Computed properties of Zr2VCr2N5 (R3m)

This crystal was modelled from Ti2VCr2N5 (R3m; itself made from TiN by substitution) by replacing Ti by Zr.

How was it computed?
The geometry is from PBEsol (VASP, 520 eV cutoff) under symmetry constraints. Single-point runs followed with r2SCAN (VASP). Values from the machine-learned potential SevenNet-l3i5 follow a separate relaxation.

Computing times, on virtual CPUs of a shared Intel Xeon server
Method | k-points | One run
PBEsol (VASP) | 12×12×12 | 3.8 min on 16 CPUs
r2SCAN (VASP) | 12×12×12 | 12 min on 8 CPUs
SevenNet-l3i5 | n/a | under 1 s on 1 CPU
One run is the wall time to compute the 10-atom cell from scratch, at fixed geometry with those k-points, plus any analysis of its bands, orbitals and charges, which differs between methods.

The spins were started parallel, and another order may lie lower.

Where are the atoms?
The crystal is trigonal, R3m (No. 160, hexagonal axes), with a = 3.081 Å, c = 35.610 Å. Its sites are N 3a (0, 0, 0.6969), 3a (0, 0, 0.1050), 3a (0, 0, 0.4986), 3a (0, 0, 0.8948), 3a (0, 0, 0.3032); Zr 3a (0, 0, 0.4008), 3a (0, 0, 0.5991); V 3a (0, 0, 0.1981); Cr 3a (0, 0, 0.0014), 3a (0, 0, 0.8022).

What does the calculation predict?
Property | Method and value
Formation energy (eV/atom) | PBEsol gives −1.196, SevenNet-l3i5 gives −0.985
Spin moment per atom (μB) | PBEsol gives 0.43, r2SCAN gives 0.61
Volume per atom (Å³) | PBEsol gives 9.76, SevenNet-l3i5 gives 10.05
Bulk modulus (GPa) | SevenNet-l3i5 gives 270

It has no band gap in PBEsol, and the states at the Fermi level are mainly V d and Cr d. PBEsol+DMFT in the program w2dynamics has no result, as it moved more charge than its fixed density allows.

What is known of its stability?
At 0 K, SevenNet-l3i5 finds it unstable, with imaginary vibration in a supercell of 40 atoms (down to 70i cm⁻¹).